Computed properties of ZrTeSe4 (C2/m)

This crystal was built from HfTeSe4 (C2/m) by replacing Hf by Zr.

Structure relaxed by r2SCAN+D3(BJ) in the program VASP. Also run on that structure: G0W0@HSE06 (VASP). Relaxed separately: rev-vdW-DF2 (VASP) and the machine-learned potential PET-MAD-S 1.6+D3(BJ).

Computing times, on virtual CPUs of a shared Intel Xeon server
Method | k-points | One run
r2SCAN+D3(BJ) (VASP) | 7×5×7 | 4.4 min on 1 CPU
rev-vdW-DF2 (VASP) | 7×5×7 | 2.1 min on 1 CPU
MS2 (VASP) | 7×5×7 | 12 min on 1 CPU
HSE06+D3(BJ) (VASP) | 4×3×4 | 4.6 min on 16 CPUs
G0W0@HSE06 (VASP) | 3×2×3 | 10 min on 16 CPUs
evGW0@r2SCAN (VASP) | 3×2×3 | 8.4 min on 12 CPUs
PET-MAD-S 1.6+D3(BJ) | n/a | under 1 s on 1 CPU
One run is the wall time to compute the 6-atom cell from scratch, at fixed geometry with those k-points, plus any analysis of its bands, orbitals and charges, which differs between methods. Semilocal runs correct the energies, forces and stresses of HSE06+D3(BJ) (VASP) for a coarse k-mesh, and a single run's time leaves them out.

The G0W0@HSE06 gap is rough, as its basis and k-mesh aren't fully converged. Spin-orbit coupling is left out of the properties listed below, though the crystal holds Te.

The crystal is monoclinic (C2/m). Its primitive cell in POSCAR format:
ZrTeSe4
1.0
0 3.8535 0
-3.0633 0 6.0871
6.9759 -1.9268 -0.2546
Se Te Zr
4 1 1
Direct
0.131 0.8082 0.262
0.869 0.1918 0.738
0.3739 0.7131 0.7478
0.6261 0.2869 0.2522
0.5 0.5 0
0 0 0

Zr has 6 Se at 2.71 Å; Te has 6 Se at 2.77 to 2.79 Å.

At 0 K, rev-vdW-DF2 finds no imaginary vibration at the zone centre.

Property | r2SCAN+D3(BJ) | G0W0@HSE06 | rev-vdW-DF2 | PET-MAD-S 1.6+D3(BJ)
Band gap (eV) | 0.72 | 1.07 | 0.49 | n/a
Formation energy (eV/atom) | −0.775 | n/a | −0.667 | −0.778
Volume per atom (Å³) | 26.77 | n/a | 26.58 | 26.70
Bulk modulus (GPa) | 32 | n/a | 31 | 29
Harmonic-mean electron mass (m_e) | 0.156 | n/a | 0.121 | n/a
Harmonic-mean hole mass (m_e) | 0.18 | n/a | 0.14 | n/a
Shear modulus (GPa) | 21 | n/a | 21 | 18

In r2SCAN+D3(BJ) the gap is direct; the valence edge is mainly Se p; the conduction edge is mainly Te p and Zr d. The self-consistent evGW0@r2SCAN in the program VASP gives a band gap of 0.99 eV.